Relaxed structures: MnSe

One point defect at a time was put into MnSe: Se vacancy; Se interstitial. The perfect cell has 32 atoms. Its lattice was held, and the atoms relaxed.

MnSe (I-4m2), spin-polarized, relaxed in PBEsol:
{"group": "I-4m2", "cell": {"a": 4.07, "c": 5.549}, "sites": [["Mn", "2a", 0, 0, 0], ["Se", "2d", 0, 0.5, 0.75]]}

A neutral Se vacancy in MnSe (I-4m2), 32-atom cell, spin-polarized, relaxed in PBEsol:
{"group": "I-42m", "cell": {"a": 11.51, "c": 11.098}, "sites": [["Mn", "8i", 0.0979, 0.0979, 0.5908], ["Mn", "8i", 0.1285, 0.1285, 0.1253], ["Mn", "16j", 0.1258, 0.3737, 0.3701], ["Se", "2a", 0, 0, 0], ["Se", "4c", 0, 0.5, 0], ["Se", "8i", 0.2414, 0.2414, 0.5027], ["Se", "16j", 0.0058, 0.2404, 0.7416]]}

A neutral Se vacancy in MnSe (I-4m2), 32-atom cell, spin-polarized, relaxed in r2SCAN:
{"group": "Fmm2", "cell": {"a": 16.624, "b": 16.624, "c": 11.546}, "sites": [["Mn", "8c", 0, 0.1039, 0.602], ["Mn", "8c", 0, 0.1275, 0.1249], ["Mn", "8d", 0.1038, 0, 0.3981], ["Mn", "8d", 0.1278, 0, 0.875], ["Mn", "16e", 0.1238, 0.2497, 0.8722], ["Mn", "16e", 0.2497, 0.124, 0.1278], ["Se", "4a", 0, 0, 0.9996], ["Se", "8b", 0.25, 0.25, 0.4999], ["Se", "8c", 0, 0.2433, 0.5025], ["Se", "8d", 0.2432, 0, 0.4978], ["Se", "16e", 0.1202, 0.1233, 0.7442], ["Se", "16e", 0.1233, 0.1201, 0.2558]]}

A neutral Se interstitial in MnSe (I-4m2), 32-atom cell, spin-polarized, relaxed in PBEsol:
33
Lattice="5.5489 5.7552 5.7552 5.5489 -5.7552 5.7552 5.5489 -5.7552 -5.7552" pbc="T T T"
Mn 5.547 -5.748 -5.474
Se 5.548 -5.745 -2.898
Mn 8.06 -5.748 -2.896
Mn 5.55 -3.158 -2.898
Se 7.252 -4.04 -1.182
Mn 5.551 -5.748 -0.32
Mn 3.063 -3.126 -0.284
Mn 8.613 -2.612 0.245
Se 1.702 -1.698 1.144
Se 6.82 -7.062 1.376
Se 4.279 -4.433 1.374
Se 12.37 -7.22 1.545
Se 9.826 -4.273 1.546
Se 6.952 -1.337 1.516
Se 4.144 1.353 1.517
Mn 8.318 -5.746 2.859
Mn 5.549 -2.893 2.858
Mn 11.099 -2.58 2.859
Mn 8.586 0.008 2.857
Se 9.826 -7.221 4.171
Se 12.369 -4.274 4.171
Se 4.145 -1.337 4.2
Se 6.953 1.353 4.199
Se 6.819 -4.433 4.341
Se 9.395 -1.698 4.573
Mn 13.582 -2.612 5.47
Mn 11.097 -5.747 5.719
Mn 5.549 0.009 5.752
Mn 8.034 -3.126 6
Se 14.943 -4.04 6.898
Mn 11.098 -2.848 8.613
Mn 8.329 0.009 8.613
Se 9.827 -1.306 10.095
